Relaxed structures: BaAg2P4

In BaAg2P4, every P atom was replaced by As or Sb. Each began in the structure of BaAg2P4, and the atoms and the lattice relaxed within its symmetry.

BaAg2P4 (Fddd), relaxed in PBEsol:
{"group": "Fddd", "origin": 2, "cell": {"a": 6.729, "b": 8.28, "c": 21.806}, "sites": [["Ag", "16g", 0.125, 0.125, 0.4679], ["Ba", "8b", 0.125, 0.125, 0.625], ["P", "32h", 0.0587, 0.0034, 0.0477]]}

BaAg2As4 (Fddd), relaxed in r2SCAN:
{"group": "Fddd", "origin": 2, "cell": {"a": 6.925, "b": 8.963, "c": 22.938}, "sites": [["Ag", "16g", 0.125, 0.125, 0.4646], ["As", "32h", 0.0533, 0.2501, 0.1989], ["Ba", "8b", 0.125, 0.125, 0.625]]}

BaAg2As4 (Fddd), relaxed in HSE06:
{"group": "Fddd", "origin": 2, "cell": {"a": 6.894, "b": 8.997, "c": 23.056}, "sites": [["Ag", "16g", 0.125, 0.125, 0.4632], ["As", "32h", 0.0513, 0.0007, 0.0509], ["Ba", "8b", 0.125, 0.125, 0.625]]}

BaAg2Sb4 (Fddd), unstable to distortion according to a learned potential, relaxed in r2SCAN (doubtful: it relaxed to a cell whose proportions differ from the given one's by over 8%):
{"group": "Fddd", "origin": 2, "cell": {"a": 7.001, "b": 10.297, "c": 25.049}, "sites": [["Ag", "16g", 0.125, 0.125, 0.4518], ["Ba", "8b", 0.125, 0.125, 0.625], ["Sb", "32h", 0.0383, 0.2543, 0.1941]]}

BaAg2Sb4 (Fddd), unstable to distortion according to a learned potential, relaxed in HSE06 (doubtful: it relaxed to a cell whose proportions differ from the given one's by over 8%):
{"group": "Fddd", "origin": 2, "cell": {"a": 6.962, "b": 10.413, "c": 25.067}, "sites": [["Ag", "16g", 0.125, 0.125, 0.4503], ["Ba", "8b", 0.125, 0.125, 0.625], ["Sb", "32h", 0.0385, 0.2519, 0.1943]]}

BaAg2As4 (Fddd), held on the lattice of BaAg2P4, relaxed in PBEsol:
{"group": "Fddd", "origin": 2, "cell": {"a": 6.745, "b": 8.275, "c": 21.768}, "sites": [["Ag", "16g", 0.125, 0.125, 0.4689], ["As", "32h", 0.0453, 0.2581, 0.1953], ["Ba", "8b", 0.125, 0.125, 0.625]]}

BaAg2As4 (Fddd), held on the lattice of BaAg2P4, relaxed in r2SCAN:
{"group": "Fddd", "origin": 2, "cell": {"a": 6.708, "b": 8.614, "c": 22.428}, "sites": [["Ag", "16g", 0.125, 0.125, 0.4655], ["As", "32h", 0.046, 0.2528, 0.1973], ["Ba", "8b", 0.125, 0.125, 0.625]]}

BaAg2As4 (Fddd), held on the lattice of BaAg2P4, relaxed in HSE06:
{"group": "Fddd", "origin": 2, "cell": {"a": 6.691, "b": 8.594, "c": 22.625}, "sites": [["Ag", "16g", 0.125, 0.125, 0.4647], ["As", "32h", 0.0441, 0.2526, 0.1977], ["Ba", "8b", 0.125, 0.125, 0.625]]}
